Relaxed structures: Sn7Ge3PbSi

Hydrostatic pressure was applied to Sn7Ge3PbSi. The atoms and the lattice relaxed at each pressure.

Sn7Ge3PbSi (P3m1), relaxed in vdW-DF3-opt2 (Quantum ESPRESSO):
{"group": "P3m1", "cell": {"a": 4.466, "c": 21.926}, "sites": [["Ge", "1b", "1/3", "2/3", 0.1376], ["Ge", "1b", "1/3", "2/3", 0.2509], ["Ge", "1c", "2/3", "1/3", 0.4105], ["Pb", "1a", 0, 0, 0.4525], ["Si", "1a", 0, 0, 0.5761], ["Sn", "1a", 0, 0, 0.0994], ["Sn", "1a", 0, 0, 0.9693], ["Sn", "1b", "1/3", "2/3", 0.6116], ["Sn", "1b", "1/3", "2/3", 0.742], ["Sn", "1c", "2/3", "1/3", 0.289], ["Sn", "1c", "2/3", "1/3", 0.7909], ["Sn", "1c", "2/3", "1/3", 0.9202]]}

Sn7Ge3PbSi (P3m1), relaxed in PBEsol+D3 (GPAW):
{"group": "P3m1", "cell": {"a": 4.407, "c": 21.63}, "sites": [["Ge", "1b", "1/3", "2/3", 0.137], ["Ge", "1b", "1/3", "2/3", 0.2511], ["Ge", "1c", "2/3", "1/3", 0.411], ["Pb", "1a", 0, 0, 0.4528], ["Si", "1a", 0, 0, 0.5762], ["Sn", "1a", 0, 0, 0.0988], ["Sn", "1a", 0, 0, 0.9691], ["Sn", "1b", "1/3", "2/3", 0.6119], ["Sn", "1b", "1/3", "2/3", 0.742], ["Sn", "1c", "2/3", "1/3", 0.2892], ["Sn", "1c", "2/3", "1/3", 0.791], ["Sn", "1c", "2/3", "1/3", 0.92]]}

Sn7Ge3PbSi (P3m1), relaxed in r2SCAN+SOC (our DFT code):
{"group": "P3m1", "cell": {"a": 4.449, "c": 21.802}, "sites": [["Ge", "1b", "1/3", "2/3", 0.1374], ["Ge", "1b", "1/3", "2/3", 0.2508], ["Ge", "1c", "2/3", "1/3", 0.4108], ["Pb", "1a", 0, 0, 0.4528], ["Si", "1a", 0, 0, 0.576], ["Sn", "1a", 0, 0, 0.0991], ["Sn", "1a", 0, 0, 0.9689], ["Sn", "1b", "1/3", "2/3", 0.6118], ["Sn", "1b", "1/3", "2/3", 0.7424], ["Sn", "1c", "2/3", "1/3", 0.289], ["Sn", "1c", "2/3", "1/3", 0.7908], ["Sn", "1c", "2/3", "1/3", 0.9203]]}

Sn7Ge3PbSi (P3m1), relaxed in LDA (CP2K):
{"group": "P3m1", "cell": {"a": 4.357, "c": 21.331}, "sites": [["Ge", "1b", "1/3", "2/3", 0.1369], ["Ge", "1b", "1/3", "2/3", 0.251], ["Ge", "1c", "2/3", "1/3", 0.4117], ["Pb", "1a", 0, 0, 0.4528], ["Si", "1a", 0, 0, 0.576], ["Sn", "1a", 0, 0, 0.0982], ["Sn", "1a", 0, 0, 0.9682], ["Sn", "1b", "1/3", "2/3", 0.6124], ["Sn", "1b", "1/3", "2/3", 0.7427], ["Sn", "1c", "2/3", "1/3", 0.2895], ["Sn", "1c", "2/3", "1/3", 0.7906], ["Sn", "1c", "2/3", "1/3", 0.9201]]}

Sn7Ge3PbSi (P3m1), at 1.5 GPa, relaxed in r2SCAN (our DFT code):
{"group": "P3m1", "cell": {"a": 4.408, "c": 21.612}, "sites": [["Ge", "1b", "1/3", "2/3", 0.1374], ["Ge", "1b", "1/3", "2/3", 0.2509], ["Ge", "1c", "2/3", "1/3", 0.4106], ["Pb", "1a", 0, 0, 0.4525], ["Si", "1a", 0, 0, 0.5761], ["Sn", "1a", 0, 0, 0.0993], ["Sn", "1a", 0, 0, 0.9693], ["Sn", "1b", "1/3", "2/3", 0.6117], ["Sn", "1b", "1/3", "2/3", 0.7421], ["Sn", "1c", "2/3", "1/3", 0.2889], ["Sn", "1c", "2/3", "1/3", 0.7909], ["Sn", "1c", "2/3", "1/3", 0.9203]]}

Sn7Ge3PbSi (P3m1), at 1.5 GPa, relaxed in PBEsol (our DFT code):
{"group": "P3m1", "cell": {"a": 4.39, "c": 21.561}, "sites": [["Ge", "1b", "1/3", "2/3", 0.1374], ["Ge", "1b", "1/3", "2/3", 0.251], ["Ge", "1c", "2/3", "1/3", 0.4107], ["Pb", "1a", 0, 0, 0.4528], ["Si", "1a", 0, 0, 0.5762], ["Sn", "1a", 0, 0, 0.0993], ["Sn", "1a", 0, 0, 0.9695], ["Sn", "1b", "1/3", "2/3", 0.6114], ["Sn", "1b", "1/3", "2/3", 0.7416], ["Sn", "1c", "2/3", "1/3", 0.289], ["Sn", "1c", "2/3", "1/3", 0.791], ["Sn", "1c", "2/3", "1/3", 0.92]]}

Sn7Ge3PbSi (P3m1), at 1.5 GPa, relaxed in r2SCAN+SOC (our DFT code):
{"group": "P3m1", "cell": {"a": 4.406, "c": 21.595}, "sites": [["Ge", "1b", "1/3", "2/3", 0.1374], ["Ge", "1b", "1/3", "2/3", 0.251], ["Ge", "1c", "2/3", "1/3", 0.4109], ["Pb", "1a", 0, 0, 0.4527], ["Si", "1a", 0, 0, 0.576], ["Sn", "1a", 0, 0, 0.0992], ["Sn", "1a", 0, 0, 0.9691], ["Sn", "1b", "1/3", "2/3", 0.6116], ["Sn", "1b", "1/3", "2/3", 0.742], ["Sn", "1c", "2/3", "1/3", 0.2891], ["Sn", "1c", "2/3", "1/3", 0.7908], ["Sn", "1c", "2/3", "1/3", 0.9202]]}

Sn7Ge3PbSi (P3m1), at 1.5 GPa, relaxed in HSE06 (our DFT code):
{"group": "P3m1", "cell": {"a": 4.401, "c": 21.6}, "sites": [["Ge", "1b", "1/3", "2/3", 0.1372], ["Ge", "1b", "1/3", "2/3", 0.2509], ["Ge", "1c", "2/3", "1/3", 0.4109], ["Pb", "1a", 0, 0, 0.4528], ["Si", "1a", 0, 0, 0.576], ["Sn", "1a", 0, 0, 0.0988], ["Sn", "1a", 0, 0, 0.9689], ["Sn", "1b", "1/3", "2/3", 0.6121], ["Sn", "1b", "1/3", "2/3", 0.7423], ["Sn", "1c", "2/3", "1/3", 0.289], ["Sn", "1c", "2/3", "1/3", 0.791], ["Sn", "1c", "2/3", "1/3", 0.9202]]}

Sn7Ge3PbSi (P3m1), at 1.5 GPa, relaxed in LDA (CP2K):
{"group": "P3m1", "cell": {"a": 4.317, "c": 21.141}, "sites": [["Ge", "1b", "1/3", "2/3", 0.1369], ["Ge", "1b", "1/3", "2/3", 0.2511], ["Ge", "1c", "2/3", "1/3", 0.4117], ["Pb", "1a", 0, 0, 0.4528], ["Si", "1a", 0, 0, 0.576], ["Sn", "1a", 0, 0, 0.0983], ["Sn", "1a", 0, 0, 0.9684], ["Sn", "1b", "1/3", "2/3", 0.6122], ["Sn", "1b", "1/3", "2/3", 0.7425], ["Sn", "1c", "2/3", "1/3", 0.2895], ["Sn", "1c", "2/3", "1/3", 0.7907], ["Sn", "1c", "2/3", "1/3", 0.92]]}

Sn7Ge3PbSi (P3m1), at 3 GPa, relaxed in r2SCAN (our DFT code):
{"group": "P3m1", "cell": {"a": 4.369, "c": 21.439}, "sites": [["Ge", "1b", "1/3", "2/3", 0.1375], ["Ge", "1b", "1/3", "2/3", 0.251], ["Ge", "1c", "2/3", "1/3", 0.4106], ["Pb", "1a", 0, 0, 0.4525], ["Si", "1a", 0, 0, 0.576], ["Sn", "1a", 0, 0, 0.0995], ["Sn", "1a", 0, 0, 0.9695], ["Sn", "1b", "1/3", "2/3", 0.6115], ["Sn", "1b", "1/3", "2/3", 0.7418], ["Sn", "1c", "2/3", "1/3", 0.2889], ["Sn", "1c", "2/3", "1/3", 0.791], ["Sn", "1c", "2/3", "1/3", 0.9202]]}

Sn7Ge3PbSi (P3m1), at 3 GPa, relaxed in PBEsol (our DFT code):
{"group": "P3m1", "cell": {"a": 4.351, "c": 21.378}, "sites": [["Ge", "1b", "1/3", "2/3", 0.1374], ["Ge", "1b", "1/3", "2/3", 0.2512], ["Ge", "1c", "2/3", "1/3", 0.4108], ["Pb", "1a", 0, 0, 0.4528], ["Si", "1a", 0, 0, 0.5762], ["Sn", "1a", 0, 0, 0.0995], ["Sn", "1a", 0, 0, 0.9698], ["Sn", "1b", "1/3", "2/3", 0.6111], ["Sn", "1b", "1/3", "2/3", 0.7413], ["Sn", "1c", "2/3", "1/3", 0.289], ["Sn", "1c", "2/3", "1/3", 0.791], ["Sn", "1c", "2/3", "1/3", 0.9199]]}

Sn7Ge3PbSi (P3m1), at 3 GPa, relaxed in r2SCAN+SOC (our DFT code):
{"group": "P3m1", "cell": {"a": 4.368, "c": 21.418}, "sites": [["Ge", "1b", "1/3", "2/3", 0.1374], ["Ge", "1b", "1/3", "2/3", 0.2511], ["Ge", "1c", "2/3", "1/3", 0.4109], ["Pb", "1a", 0, 0, 0.4527], ["Si", "1a", 0, 0, 0.5759], ["Sn", "1a", 0, 0, 0.0994], ["Sn", "1a", 0, 0, 0.9694], ["Sn", "1b", "1/3", "2/3", 0.6113], ["Sn", "1b", "1/3", "2/3", 0.7417], ["Sn", "1c", "2/3", "1/3", 0.2891], ["Sn", "1c", "2/3", "1/3", 0.7908], ["Sn", "1c", "2/3", "1/3", 0.9202]]}

Sn7Ge3PbSi (P3m1), at 3 GPa, relaxed in HSE06 (our DFT code):
{"group": "P3m1", "cell": {"a": 4.363, "c": 21.428}, "sites": [["Ge", "1b", "1/3", "2/3", 0.1372], ["Ge", "1b", "1/3", "2/3", 0.251], ["Ge", "1c", "2/3", "1/3", 0.4109], ["Pb", "1a", 0, 0, 0.4528], ["Si", "1a", 0, 0, 0.5759], ["Sn", "1a", 0, 0, 0.099], ["Sn", "1a", 0, 0, 0.9692], ["Sn", "1b", "1/3", "2/3", 0.6119], ["Sn", "1b", "1/3", "2/3", 0.742], ["Sn", "1c", "2/3", "1/3", 0.289], ["Sn", "1c", "2/3", "1/3", 0.791], ["Sn", "1c", "2/3", "1/3", 0.9201]]}

Sn7Ge3PbSi (P3m1), at 3 GPa, relaxed in LDA (CP2K):
{"group": "P3m1", "cell": {"a": 4.282, "c": 20.974}, "sites": [["Ge", "1b", "1/3", "2/3", 0.1369], ["Ge", "1b", "1/3", "2/3", 0.2512], ["Ge", "1c", "2/3", "1/3", 0.4117], ["Pb", "1a", 0, 0, 0.4527], ["Si", "1a", 0, 0, 0.5759], ["Sn", "1a", 0, 0, 0.0984], ["Sn", "1a", 0, 0, 0.9686], ["Sn", "1b", "1/3", "2/3", 0.6121], ["Sn", "1b", "1/3", "2/3", 0.7423], ["Sn", "1c", "2/3", "1/3", 0.2895], ["Sn", "1c", "2/3", "1/3", 0.7907], ["Sn", "1c", "2/3", "1/3", 0.92]]}

Sn7Ge3PbSi (P3m1), at 4.5 GPa, relaxed in r2SCAN (our DFT code):
{"group": "P3m1", "cell": {"a": 4.335, "c": 21.286}, "sites": [["Ge", "1b", "1/3", "2/3", 0.1375], ["Ge", "1b", "1/3", "2/3", 0.2512], ["Ge", "1c", "2/3", "1/3", 0.4106], ["Pb", "1a", 0, 0, 0.4525], ["Si", "1a", 0, 0, 0.5759], ["Sn", "1a", 0, 0, 0.0996], ["Sn", "1a", 0, 0, 0.9698], ["Sn", "1b", "1/3", "2/3", 0.6113], ["Sn", "1b", "1/3", "2/3", 0.7415], ["Sn", "1c", "2/3", "1/3", 0.2889], ["Sn", "1c", "2/3", "1/3", 0.791], ["Sn", "1c", "2/3", "1/3", 0.9201]]}

Sn7Ge3PbSi (P3m1), at 4.5 GPa, relaxed in PBEsol (our DFT code):
{"group": "P3m1", "cell": {"a": 4.317, "c": 21.213}, "sites": [["Ge", "1b", "1/3", "2/3", 0.1375], ["Ge", "1b", "1/3", "2/3", 0.2514], ["Ge", "1c", "2/3", "1/3", 0.4108], ["Pb", "1a", 0, 0, 0.4528], ["Si", "1a", 0, 0, 0.5761], ["Sn", "1a", 0, 0, 0.0997], ["Sn", "1a", 0, 0, 0.97], ["Sn", "1b", "1/3", "2/3", 0.6109], ["Sn", "1b", "1/3", "2/3", 0.741], ["Sn", "1c", "2/3", "1/3", 0.289], ["Sn", "1c", "2/3", "1/3", 0.791], ["Sn", "1c", "2/3", "1/3", 0.9199]]}

Sn7Ge3PbSi (P3m1), at 4.5 GPa, relaxed in vdW-DF3-opt2 (Quantum ESPRESSO):
{"group": "P3m1", "cell": {"a": 4.34, "c": 21.336}, "sites": [["Ge", "1b", "1/3", "2/3", 0.1376], ["Ge", "1b", "1/3", "2/3", 0.2514], ["Ge", "1c", "2/3", "1/3", 0.4107], ["Pb", "1a", 0, 0, 0.4526], ["Si", "1a", 0, 0, 0.576], ["Sn", "1a", 0, 0, 0.0999], ["Sn", "1a", 0, 0, 0.9702], ["Sn", "1b", "1/3", "2/3", 0.6109], ["Sn", "1b", "1/3", "2/3", 0.7409], ["Sn", "1c", "2/3", "1/3", 0.289], ["Sn", "1c", "2/3", "1/3", 0.791], ["Sn", "1c", "2/3", "1/3", 0.9199]]}

Sn7Ge3PbSi (P3m1), at 4.5 GPa, relaxed in PBEsol+D3 (GPAW):
{"group": "P3m1", "cell": {"a": 4.296, "c": 21.109}, "sites": [["Ge", "1b", "1/3", "2/3", 0.1372], ["Ge", "1b", "1/3", "2/3", 0.2516], ["Ge", "1c", "2/3", "1/3", 0.4112], ["Pb", "1a", 0, 0, 0.4529], ["Si", "1a", 0, 0, 0.5761], ["Sn", "1a", 0, 0, 0.0994], ["Sn", "1a", 0, 0, 0.9698], ["Sn", "1b", "1/3", "2/3", 0.611], ["Sn", "1b", "1/3", "2/3", 0.7409], ["Sn", "1c", "2/3", "1/3", 0.2893], ["Sn", "1c", "2/3", "1/3", 0.7909], ["Sn", "1c", "2/3", "1/3", 0.9197]]}

Sn7Ge3PbSi (P3m1), at 4.5 GPa, relaxed in r2SCAN+SOC (our DFT code):
{"group": "P3m1", "cell": {"a": 4.334, "c": 21.263}, "sites": [["Ge", "1b", "1/3", "2/3", 0.1375], ["Ge", "1b", "1/3", "2/3", 0.2513], ["Ge", "1c", "2/3", "1/3", 0.4109], ["Pb", "1a", 0, 0, 0.4527], ["Si", "1a", 0, 0, 0.5759], ["Sn", "1a", 0, 0, 0.0995], ["Sn", "1a", 0, 0, 0.9696], ["Sn", "1b", "1/3", "2/3", 0.6111], ["Sn", "1b", "1/3", "2/3", 0.7414], ["Sn", "1c", "2/3", "1/3", 0.2891], ["Sn", "1c", "2/3", "1/3", 0.7909], ["Sn", "1c", "2/3", "1/3", 0.9201]]}

Sn7Ge3PbSi (P3m1), at 4.5 GPa, relaxed in HSE06 (our DFT code):
{"group": "P3m1", "cell": {"a": 4.33, "c": 21.274}, "sites": [["Ge", "1b", "1/3", "2/3", 0.1372], ["Ge", "1b", "1/3", "2/3", 0.2511], ["Ge", "1c", "2/3", "1/3", 0.4109], ["Pb", "1a", 0, 0, 0.4528], ["Si", "1a", 0, 0, 0.5759], ["Sn", "1a", 0, 0, 0.0991], ["Sn", "1a", 0, 0, 0.9694], ["Sn", "1b", "1/3", "2/3", 0.6117], ["Sn", "1b", "1/3", "2/3", 0.7417], ["Sn", "1c", "2/3", "1/3", 0.2891], ["Sn", "1c", "2/3", "1/3", 0.791], ["Sn", "1c", "2/3", "1/3", 0.92]]}

Sn7Ge3PbSi (P3m1), at 4.5 GPa, relaxed in LDA (CP2K):
{"group": "P3m1", "cell": {"a": 4.25, "c": 20.826}, "sites": [["Ge", "1b", "1/3", "2/3", 0.1369], ["Ge", "1b", "1/3", "2/3", 0.2513], ["Ge", "1c", "2/3", "1/3", 0.4117], ["Pb", "1a", 0, 0, 0.4527], ["Si", "1a", 0, 0, 0.5759], ["Sn", "1a", 0, 0, 0.0985], ["Sn", "1a", 0, 0, 0.9688], ["Sn", "1b", "1/3", "2/3", 0.612], ["Sn", "1b", "1/3", "2/3", 0.7421], ["Sn", "1c", "2/3", "1/3", 0.2895], ["Sn", "1c", "2/3", "1/3", 0.7908], ["Sn", "1c", "2/3", "1/3", 0.92]]}
